Relaxed structures: RuIr

The outermost plane of Ir on both faces of a (0001) film of RuIr was replaced by Co, Rh or Ag. The film has 4 atoms in its cell. They relaxed, at the in-plane lattice that an earlier step gave it.

A (0001) film of RuIr, about 9 Å thick ({0001} on the underlying hexagonal axes), relaxed in PBEsol:
4
Lattice="2.7097 0 0 -1.3549 2.3467 0 0 0 19.3709" pbc="T T F"
Ir 0 1.564 6.529
Ru 1.355 0.782 8.651
Ru 0 1.564 10.72
Ir 1.355 0.782 12.842

A (0001) film of RuIr, about 9 Å thick ({0001} on the underlying hexagonal axes), with Co for the outermost Ir, spin-polarized, relaxed in PBEsol:
4
Lattice="2.7097 0 0 -1.3549 2.3467 0 0 0 19.3122" pbc="T T F"
Co 0 1.564 6.686
Ru 1.355 0.782 8.622
Ru 0 1.564 10.69
Co 1.355 0.782 12.626

A (0001) film of RuIr, about 9 Å thick ({0001} on the underlying hexagonal axes), with Rh for the outermost Ir, relaxed in PBEsol:
4
Lattice="2.7097 0 0 -1.3549 2.3467 0 0 0 19.3122" pbc="T T F"
Rh 0 1.564 6.53
Ru 1.355 0.782 8.626
Ru 0 1.564 10.686
Rh 1.355 0.782 12.782

A (0001) film of RuIr, about 9 Å thick ({0001} on the underlying hexagonal axes), with Ag for the outermost Ir, relaxed in PBEsol:
4
Lattice="2.7097 0 0 -1.3549 2.3467 0 0 0 19.3122" pbc="T T F"
Ag 0 1.564 6.271
Ru 1.355 0.782 8.671
Ru 0 1.564 10.641
Ag 1.355 0.782 13.041
